Relaxed structures: Sr2TlIO6

In Sr2TlIO6, every Sr atom was replaced by Ca or Ba. Each began in the structure of Sr2TlIO6, and the atoms and the lattice relaxed within its symmetry.

Sr2TlIO6 (R3), relaxed in PBEsol (our DFT code):
{"group": "R3", "cell": {"a": 6.029, "c": 16.037}, "sites": [["I", "3a", 0, 0, 0.5344], ["O", "9b", 0.0745, 0.3971, 0.1377], ["O", "9b", 0.0839, 0.6702, 0.2754], ["Sr", "3a", 0, 0, 0.2218], ["Sr", "3a", 0, 0, 0.7415], ["Tl", "3a", 0, 0, 0.0034]]}

Sr2TlIO6 (R3), relaxed in r2SCAN+D3(BJ) (our DFT code):
{"group": "R3", "cell": {"a": 6.046, "c": 15.891}, "sites": [["I", "3a", 0, 0, 0.5338], ["O", "9b", 0.0785, 0.3988, 0.1368], ["O", "9b", 0.0843, 0.6669, 0.2745], ["Sr", "3a", 0, 0, 0.2244], ["Sr", "3a", 0, 0, 0.7431], ["Tl", "3a", 0, 0, 0.005]]}

Sr2TlIO6 (R3), relaxed in MS-PBEl (VASP):
{"group": "R3", "cell": {"a": 6.116, "c": 16.53}, "sites": [["I", "3a", 0, 0, 0.5358], ["O", "9b", 0.0732, 0.4032, 0.1406], ["O", "9b", 0.0885, 0.6753, 0.275], ["Sr", "3a", 0, 0, 0.2189], ["Sr", "3a", 0, 0, 0.7401], ["Tl", "3a", 0, 0, 0.9987]]}

Ca2TlIO6 (R3), relaxed in PBEsol (our DFT code):
{"group": "R3", "cell": {"a": 5.77, "c": 15.956}, "sites": [["Ca", "3a", 0, 0, 0.2643], ["Ca", "3a", 0, 0, 0.7901], ["I", "3a", 0, 0, 0.4629], ["O", "9b", 0.0476, 0.7673, 0.3878], ["O", "9b", 0.0658, 0.3803, 0.1927], ["Tl", "3a", 0, 0, 0.0008]]}

Ca2TlIO6 (R3), relaxed in r2SCAN+D3(BJ) (our DFT code):
{"group": "R3", "cell": {"a": 5.758, "c": 15.976}, "sites": [["Ca", "3a", 0, 0, 0.2082], ["Ca", "3a", 0, 0, 0.7356], ["I", "3a", 0, 0, 0.5378], ["O", "9b", 0.0244, 0.2867, 0.475], ["O", "9b", 0.1033, 0.7173, 0.2784], ["Tl", "3a", 0, 0, 0.9986]]}

Ca2TlIO6 (R3), relaxed in MS-PBEl (VASP):
{"group": "R3", "cell": {"a": 5.868, "c": 16.277}, "sites": [["Ca", "3a", 0, 0, 0.2104], ["Ca", "3a", 0, 0, 0.7352], ["I", "3a", 0, 0, 0.5374], ["O", "9b", 0.018, 0.2829, 0.4752], ["O", "9b", 0.1008, 0.7103, 0.278], ["Tl", "3a", 0, 0, 0.9979]]}

Ba2TlIO6 (R-3), relaxed in PBEsol (our DFT code):
{"group": "R-3", "cell": {"a": 6.344, "c": 14.487}, "sites": [["Ba", "6c", 0, 0, 0.2446], ["I", "3a", 0, 0, 0], ["O", "18f", 0.0473, 0.2653, 0.0765], ["Tl", "3b", 0, 0, 0.5]]}

Ba2TlIO6 (R-3), relaxed in r2SCAN+D3(BJ) (our DFT code):
{"group": "R-3", "cell": {"a": 6.35, "c": 14.536}, "sites": [["Ba", "6c", 0, 0, 0.246], ["I", "3a", 0, 0, 0], ["O", "18f", 0.0505, 0.2644, 0.0754], ["Tl", "3b", 0, 0, 0.5]]}

Ba2TlIO6 (R-3), relaxed in MS-PBEl (VASP):
{"group": "R-3", "cell": {"a": 6.446, "c": 14.804}, "sites": [["Ba", "6c", 0, 0, 0.2428], ["I", "3a", 0, 0, 0], ["O", "18f", 0.0425, 0.2608, 0.0753], ["Tl", "3b", 0, 0, 0.5]]}

Ba2TlIO6 (R3), held on the lattice of Sr2TlIO6, relaxed in r2SCAN (our DFT code):
{"group": "R3", "cell": {"a": 6.051, "c": 16.193}, "sites": [["Ba", "3a", 0, 0, 0.2644], ["Ba", "3a", 0, 0, 0.7836], ["I", "3a", 0, 0, 0.5241], ["O", "9b", 0.0427, 0.5755, 0.2572], ["O", "9b", 0.1339, 0.376, 0.1242], ["Tl", "3a", 0, 0, 0.024]]}

Ba2TlIO6 (R3), held on the lattice of Sr2TlIO6, relaxed in PBEsol (our DFT code):
{"group": "R3", "cell": {"a": 6.029, "c": 16.037}, "sites": [["Ba", "3a", 0, 0, 0.2155], ["Ba", "3a", 0, 0, 0.7366], ["I", "3a", 0, 0, 0.4759], ["O", "9b", 0.0397, 0.4614, 0.2101], ["O", "9b", 0.1281, 0.755, 0.0751], ["Tl", "3a", 0, 0, 0.976]]}

Ba2TlIO6 (R3), held on the lattice of Sr2TlIO6, relaxed in r2SCAN+D3(BJ) (our DFT code):
{"group": "R3", "cell": {"a": 6.046, "c": 15.885}, "sites": [["Ba", "3a", 0, 0, 0.2209], ["Ba", "3a", 0, 0, 0.7311], ["I", "3a", 0, 0, 0.4759], ["O", "9b", 0.0449, 0.4647, 0.2107], ["O", "9b", 0.1313, 0.7531, 0.0745], ["Tl", "3a", 0, 0, 0.976]]}

Ba2TlIO6 (R3), held on the lattice of Sr2TlIO6, relaxed in MS-PBEl (VASP):
{"group": "R3", "cell": {"a": 6.116, "c": 16.534}, "sites": [["Ba", "3a", 0, 0, 0.2117], ["Ba", "3a", 0, 0, 0.7403], ["I", "3a", 0, 0, 0.4759], ["O", "9b", 0.0425, 0.4617, 0.2082], ["O", "9b", 0.1284, 0.7525, 0.0771], ["Tl", "3a", 0, 0, 0.976]]}
